Crystal record: K2SnGeCl6 (Pm)

This crystal was modelled from RbGeCl3 (P21/m) by replacing 50% of the Ge by Sn in an ordered pattern, then replacing Rb by K.

Structure relaxed by r2SCAN in the program VASP. Also run on that structure: the hybrid PBE0@PBE (GPAW). Relaxed separately: PBEsol (GPAW) and the machine-learned potential SevenNet-0.

Computing times, on virtual CPUs of a shared Intel Xeon server
Method | k-points | One run
r2SCAN (VASP) | 5×4×3 | not given
r2SCAN (GPAW) | 5×4×3 | 7.9 min on 4 CPUs
PBEsol (GPAW) | 5×4×3 | 3.2 min on 2 CPUs
MS2 (GPAW) | 5×4×3 | 10 min on 4 CPUs
PBE0@PBE (GPAW) | 3×2×2 | 2.3 min on 2 CPUs
SevenNet-0 | n/a | under 1 s on 1 CPU
One run is the wall time to compute the 10-atom cell from scratch, at fixed geometry with those k-points, plus any analysis of its bands, orbitals and charges, which differs between methods.

The PBE0@PBE k-mesh misses a band edge, which was reached by a step of 0.35 eV along the r2SCAN bands.

The crystal is monoclinic, Pm (No. 6), with a = 5.714 Å, b = 6.978 Å, c = 7.844 Å, β = 106.0°. Its sites are Cl 1a (0.643, 0, 0.115), 1b (0.331, 1/2, 0.887), 2c (0.814, 0.255, 0.672), 2c (0.192, 0.256, 0.337); Sn 1a (0.088, 0, 0.106); Ge 1b (0.921, 1/2, 0.880); K 1a (0.331, 0, 0.692), 1b (0.674, 1/2, 0.302). Ge has 3 Cl at 2.32 to 2.33 Å.

At 0 K, SevenNet-0 finds a vibration that is very soft or unstable.

Method | Band gap (eV) | Formation energy (eV/atom) | Volume per atom (Å³) | Harmonic-mean electron mass (m_e)
r2SCAN | 3.42 | −1.531 | 30.06 | 1.708
PBE0@PBE | 4.67 | n/a | n/a | n/a
PBEsol | 2.72 | −1.399 | 29.10 | 1.331
SevenNet-0 | n/a | −1.456 | 32.86 | n/a

In r2SCAN the gap is indirect; the valence edge is mainly Cl p and Sn s; the conduction edge is mainly Sn p, Cl p and Ge p. LDA in the program VASP disagrees on the volume per atom, giving 26.62 Å³.